LiAgCu (Imma)

This crystal was built from MgAuCu (Imma; itself made from MgCu2 by substitution) by replacing Mg by Li, then replacing Au by Ag.

Structure relaxed by PBE in the program Quantum ESPRESSO. Relaxed separately: the machine-learned potential SevenNet-0 and LAK (VASP).

Computing times, on virtual CPUs of a shared server
Method | k-points | One run
PBE (Quantum ESPRESSO) | 9×9×9 | 3.4 min on 8 CPUs
LAK (VASP) | 9×9×9 | not given
SevenNet-0 | n/a | under 1 s on 1 CPU
One run is the wall time to compute the 6-atom cell from scratch, at fixed geometry with those k-points, plus any analysis of its bands, orbitals and charges, which differs between methods.

The density of states is a broadened average over interpolated bands, and can be 20% or more from the value at the Fermi level itself.

The crystal is orthorhombic, Imma (No. 74), with a = 4.930 Å, b = 5.546 Å, c = 7.277 Å. Its sites are Li 4e (0, 1/4, 0.620); Cu 4c (1/4, 1/4, 1/4); Ag 4a (0, 0, 0).

Formation energy (eV/atom): PBE gives −0.060, SevenNet-0 gives −0.065
Volume per atom (Å³): PBE gives 16.58, SevenNet-0 gives 16.89, LAK gives 17.58
Bulk modulus (GPa): SevenNet-0 gives 68
Density of states at E_F (states/eV per atom): PBE gives 0.31, LAK gives 0.30
Shear modulus (GPa): SevenNet-0 gives 22
Debye temperature from elasticity (K): SevenNet-0 gives 251
Highest phonon at Γ (cm⁻¹): SevenNet-0 gives 297

It has no band gap in PBE. Local-orbital PBEsol in the program SIESTA disagrees on the Debye temperature from elasticity, giving 319 K.

At 0 K, local-orbital PBEsol in the program SIESTA finds no imaginary vibration at the zone centre, though SevenNet-0 finds it unstable, with imaginary vibration at the zone centre (down to 26i cm⁻¹).